Relaxed structures: In3AlSb4

The Al and In atoms of In3AlSb4 were arranged in different patterns on the sites that they share. All patterns used one cell of 16 atoms with 8 of these sites, and the atoms and the lattice relaxed.

In3AlSb4 (P-1), C2/m order with 42% unlike pairs, relaxed in PBEsol (VASP):
{"group": "P-1", "cell": {"a": 4.155, "b": 7.29, "c": 7.38, "alpha": 80.01, "beta": 73.71, "gamma": 89.91}, "sites": [["Al", "1a", 0, 0, 0], ["In", "1e", 0.5, 0.5, 0], ["In", "2i", 0.241, 0.7478, 0.5175], ["Sb", "2i", 0.1212, 0.3565, 0.7567], ["Sb", "2i", 0.3846, 0.1109, 0.23]]}

In3AlSb4 (C2/m), C2/m order with 46% unlike pairs, unstable to distortion according to a learned potential, relaxed in PBEsol (VASP):
{"group": "C2/m", "cell": {"a": 14.72, "b": 8.44, "c": 7.218, "beta": 109.69}, "sites": [["Al", "4i", 0.1281, 0, 0.2685], ["In", "4i", 0.122, 0.5, 0.2326], ["In", "8j", 0.1251, 0.2511, 0.7505], ["Sb", "2c", 0, 0, 0.5], ["Sb", "2d", 0, 0.5, 0.5], ["Sb", "4f", 0.25, 0.25, 0.5], ["Sb", "4g", 0, 0.2225, 0], ["Sb", "4i", 0.2421, 0, 0.016]]}

In3AlSb4 (P2/m), relaxed in PBEsol (VASP):
{"group": "P2/m", "cell": {"a": 7.244, "b": 4.171, "c": 7.417, "beta": 109.13}, "sites": [["Al", "1a", 0, 0, 0], ["In", "1e", 0.5, 0.5, 0], ["In", "1f", 0, 0.5, 0.5], ["In", "1g", 0.5, 0, 0.5], ["Sb", "2m", 0.2389, 0, 0.7616], ["Sb", "2n", 0.2318, 0.5, 0.2324]]}

In3AlSb4 (C2/c), relaxed in PBEsol (VASP):
{"group": "C2/c", "cell": {"a": 14.426, "b": 8.548, "c": 7.178, "beta": 108.84}, "sites": [["Al", "4e", 0, 0.4113, 0.75], ["In", "4e", 0, 0.0905, 0.25], ["In", "8f", 0.2454, 0.0902, 0.7324], ["Sb", "8f", 0.1158, 0.357, 0.5023], ["Sb", "8f", 0.1212, 0.1704, 0.9897]]}
